Relaxed structures: Hf2Zr3Sb3

In Hf2Zr3Sb3, one Hf atom in 8 was replaced by Ti, Nb or Ta. All runs used one cell of 32 atoms, in which the atoms and the lattice relaxed.

Hf2Zr3Sb3 (P63/mcm), relaxed in r2SCAN:
{"group": "P6_3/mcm", "cell": {"a": 8.455, "c": 5.738}, "sites": [["Hf", "4d", "1/3", "2/3", 0], ["Sb", "6g", 0, 0.3879, 0.75], ["Zr", "6g", 0, 0.2545, 0.25]]}

Hf2Zr3Sb3 (P63/mcm), relaxed in PBEsol:
{"group": "P6_3/mcm", "cell": {"a": 8.376, "c": 5.681}, "sites": [["Hf", "4d", "1/3", "2/3", 0], ["Sb", "6g", 0, 0.3887, 0.75], ["Zr", "6g", 0, 0.2535, 0.25]]}

Hf2Zr3Sb3 (P63/mcm), relaxed in r2SCAN+SOC:
{"group": "P6_3/mcm", "cell": {"a": 8.449, "c": 5.74}, "sites": [["Hf", "4d", "1/3", "2/3", 0], ["Sb", "6g", 0, 0.388, 0.25], ["Zr", "6g", 0, 0.2548, 0.75]]}

Hf2Zr3Sb3 (P63/mcm), relaxed in HSE06:
{"group": "P6_3/mcm", "cell": {"a": 8.422, "c": 5.723}, "sites": [["Hf", "4d", "1/3", "2/3", 0], ["Sb", "6g", 0, 0.3885, 0.75], ["Zr", "6g", 0, 0.2536, 0.25]]}

Ti substituting for Hf in Hf2Zr3Sb3 (P63/mcm), 1 in 8, relaxed in r2SCAN:
{"group": "P312", "cell": {"a": 8.435, "c": 11.431}, "sites": [["Hf", "1d", "1/3", "2/3", 0.5], ["Hf", "1e", "2/3", "1/3", 0], ["Hf", "1f", "2/3", "1/3", 0.5], ["Hf", "2h", "1/3", "2/3", 0.2465], ["Hf", "2i", "2/3", "1/3", 0.2494], ["Sb", "6l", 0.0007, 0.3891, 0.375], ["Sb", "6l", 0.0034, 0.3909, 0.8777], ["Ti", "1c", "1/3", "2/3", 0], ["Zr", "6l", 0.2538, 0.0004, 0.6261], ["Zr", "6l", 0.2542, 0.0016, 0.1262]]}

Ti substituting for Hf in Hf2Zr3Sb3 (P63/mcm), 1 in 8, relaxed in PBEsol:
{"group": "P312", "cell": {"a": 8.355, "c": 11.322}, "sites": [["Hf", "1d", "1/3", "2/3", 0.5], ["Hf", "1e", "2/3", "1/3", 0], ["Hf", "1f", "2/3", "1/3", 0.5], ["Hf", "2h", "1/3", "2/3", 0.2466], ["Hf", "2i", "2/3", "1/3", 0.2493], ["Sb", "6l", 0.0007, 0.39, 0.375], ["Sb", "6l", 0.0037, 0.3921, 0.8779], ["Ti", "1c", "1/3", "2/3", 0], ["Zr", "6l", 0.2523, 0.0017, 0.1264], ["Zr", "6l", 0.2524, 0.0003, 0.6262]]}

Ti substituting for Hf in Hf2Zr3Sb3 (P63/mcm), 1 in 8, relaxed in HSE06:
{"group": "P312", "cell": {"a": 8.401, "c": 11.404}, "sites": [["Hf", "1d", "1/3", "2/3", 0.5], ["Hf", "1e", "2/3", "1/3", 0], ["Hf", "1f", "2/3", "1/3", 0.5], ["Hf", "2h", "1/3", "2/3", 0.2455], ["Hf", "2i", "2/3", "1/3", 0.2492], ["Sb", "6l", 0.0009, 0.3912, 0.3743], ["Sb", "6l", 0.0034, 0.3904, 0.8782], ["Ti", "1c", "1/3", "2/3", 0], ["Zr", "6l", 0.2502, 0.0005, 0.6251], ["Zr", "6l", 0.2545, 0.0014, 0.1268]]}

Nb substituting for Hf in Hf2Zr3Sb3 (P63/mcm), 1 in 8, relaxed in r2SCAN:
{"group": "P312", "cell": {"a": 8.437, "c": 11.455}, "sites": [["Hf", "1d", "1/3", "2/3", 0.5], ["Hf", "1e", "2/3", "1/3", 0], ["Hf", "1f", "2/3", "1/3", 0.5], ["Hf", "2h", "1/3", "2/3", 0.2466], ["Hf", "2i", "2/3", "1/3", 0.2493], ["Nb", "1c", "1/3", "2/3", 0], ["Sb", "6l", 0.0008, 0.3905, 0.3742], ["Sb", "6l", 0.0009, 0.3872, 0.8774], ["Zr", "6l", 0.2515, 0.0003, 0.6241], ["Zr", "6l", 0.2571, 0.0001, 0.1261]]}

Nb substituting for Hf in Hf2Zr3Sb3 (P63/mcm), 1 in 8, relaxed in PBEsol:
{"group": "P312", "cell": {"a": 8.359, "c": 11.345}, "sites": [["Hf", "1d", "1/3", "2/3", 0.5], ["Hf", "1e", "2/3", "1/3", 0], ["Hf", "1f", "2/3", "1/3", 0.5], ["Hf", "2h", "1/3", "2/3", 0.2469], ["Hf", "2i", "2/3", "1/3", 0.2494], ["Nb", "1c", "1/3", "2/3", 0], ["Sb", "6l", 0.0007, 0.3905, 0.3745], ["Sb", "6l", 0.0014, 0.3892, 0.8773], ["Zr", "6l", 0.2518, 0.0003, 0.6248], ["Zr", "6l", 0.2548, 0.0006, 0.1259]]}

Nb substituting for Hf in Hf2Zr3Sb3 (P63/mcm), 1 in 8, relaxed in HSE06:
{"group": "P312", "cell": {"a": 8.402, "c": 11.427}, "sites": [["Hf", "1d", "1/3", "2/3", 0.5], ["Hf", "1e", "2/3", "1/3", 0], ["Hf", "1f", "2/3", "1/3", 0.5], ["Hf", "2h", "1/3", "2/3", 0.2458], ["Hf", "2i", "2/3", "1/3", 0.2489], ["Nb", "1c", "1/3", "2/3", 0], ["Sb", "6l", 0.0009, 0.3929, 0.3736], ["Sb", "6l", 0.0012, 0.3867, 0.8788], ["Zr", "6l", 0.2473, 0.0004, 0.6237], ["Zr", "6l", 0.258, 0.0002, 0.1274]]}

Ta substituting for Hf in Hf2Zr3Sb3 (P63/mcm), 1 in 8, relaxed in r2SCAN:
{"group": "P312", "cell": {"a": 8.437, "c": 11.451}, "sites": [["Hf", "1d", "1/3", "2/3", 0.5], ["Hf", "1e", "2/3", "1/3", 0], ["Hf", "1f", "2/3", "1/3", 0.5], ["Hf", "2h", "1/3", "2/3", 0.2465], ["Hf", "2i", "2/3", "1/3", 0.2495], ["Sb", "6l", 0.0007, 0.39, 0.3744], ["Sb", "6l", 0.0008, 0.3873, 0.8773], ["Ta", "1c", "1/3", "2/3", 0], ["Zr", "6l", 0.0003, 0.2576, 0.1255], ["Zr", "6l", 0.2522, 0.0003, 0.6247]]}

Ta substituting for Hf in Hf2Zr3Sb3 (P63/mcm), 1 in 8, relaxed in PBEsol:
{"group": "P312", "cell": {"a": 8.359, "c": 11.342}, "sites": [["Hf", "1d", "1/3", "2/3", 0.5], ["Hf", "1e", "2/3", "1/3", 0], ["Hf", "1f", "2/3", "1/3", 0.5], ["Hf", "2h", "1/3", "2/3", 0.2469], ["Hf", "2i", "2/3", "1/3", 0.2495], ["Sb", "6l", 0.0007, 0.3901, 0.3746], ["Sb", "6l", 0.0011, 0.389, 0.8771], ["Ta", "1c", "1/3", "2/3", 0], ["Zr", "6l", 0.2521, 0.0002, 0.6251], ["Zr", "6l", 0.255, 0.0001, 0.1254]]}

Ta substituting for Hf in Hf2Zr3Sb3 (P63/mcm), 1 in 8, relaxed in r2SCAN+SOC:
{"group": "P312", "cell": {"a": 8.431, "c": 11.458}, "sites": [["Hf", "1d", "1/3", "2/3", 0.5], ["Hf", "1e", "2/3", "1/3", 0], ["Hf", "1f", "2/3", "1/3", 0.5], ["Hf", "2h", "1/3", "2/3", 0.2467], ["Hf", "2i", "2/3", "1/3", 0.2496], ["Sb", "6l", 0.0007, 0.3898, 0.3744], ["Sb", "6l", 0.0008, 0.3876, 0.8771], ["Ta", "1c", "1/3", "2/3", 0], ["Zr", "6l", 0.0003, 0.2573, 0.1253], ["Zr", "6l", 0.2527, 0.0003, 0.6248]]}

Ta substituting for Hf in Hf2Zr3Sb3 (P63/mcm), 1 in 8, relaxed in HSE06:
{"group": "P312", "cell": {"a": 8.402, "c": 11.424}, "sites": [["Hf", "1d", "1/3", "2/3", 0.5], ["Hf", "1e", "2/3", "1/3", 0], ["Hf", "1f", "2/3", "1/3", 0.5], ["Hf", "2h", "1/3", "2/3", 0.246], ["Hf", "2i", "2/3", "1/3", 0.249], ["Sb", "6l", 0.0008, 0.3925, 0.3736], ["Sb", "6l", 0.0009, 0.3867, 0.8784], ["Ta", "1c", "1/3", "2/3", 0], ["Zr", "6l", 0.0003, 0.2583, 0.1265], ["Zr", "6l", 0.2478, 0.0003, 0.6238]]}
